Trigonal HgMnSeTe from first principles

HgMnSeTe was built from CdMnSeTe (R-3m; itself made from MnTe by substitution) by replacing Cd by Hg.

Method
VASP relaxed the cell in LDA, with PBE PAW potentials (Mn_pv, Se, Te, Hg), a 500 eV cutoff, Gaussian smearing of 0.1 eV. That geometry also served for rSCAN (VASP).

Computing times, on virtual CPUs of a shared server
Method | k-points | One run
LDA (VASP) | 11×11×11 | 4.9 min on 16 CPUs
rSCAN (VASP) | 11×11×11 | 25 min on 16 CPUs
One run is the wall time to compute the 8-atom cell from scratch, at fixed geometry with those k-points, plus any analysis of its bands, orbitals and charges, which differs between methods.

The cell's proportions changed by 24% as it relaxed. The density of states is a broadened average over interpolated bands, and can be 20% or more from the value at the Fermi level itself. The formation energy's elemental references include antiferromagnetic fcc Mn. The spins were started parallel, and another order may lie lower.

Structure
The crystal is trigonal (R-3m). Its primitive cell in fractional coordinates:
a, b, c = 3.484, 3.484, 16.633 Å; α, β, γ = 96.01°, 96.01°, 60°
Mn 0 0 0
Mn 0.5 0.5 0.5
Se 0.3608 0.3608 0.0825
Se 0.6392 0.6392 0.9175
Hg 0.7451 0.7451 0.2353
Hg 0.2549 0.2549 0.7647
Te 0.8656 0.8656 0.5967
Te 0.1344 0.1344 0.4033

Properties
Property | Method and value
Formation energy (eV/atom) | LDA gives −0.128
Spin moment per atom (μB) | LDA gives 0.58, rSCAN gives 0.75
Volume per atom (Å³) | LDA gives 21.69
Density of states at E_F (states/eV per atom) | LDA gives 0.57, rSCAN gives 0.31

It has no band gap in LDA, and the states at the Fermi level are mainly Mn d. Local-orbital PBE in the program CP2K has no result, as it relaxes the crystal to another structure. The machine-learned potential PET-OMat-S has no result, as it relaxes the crystal to another structure.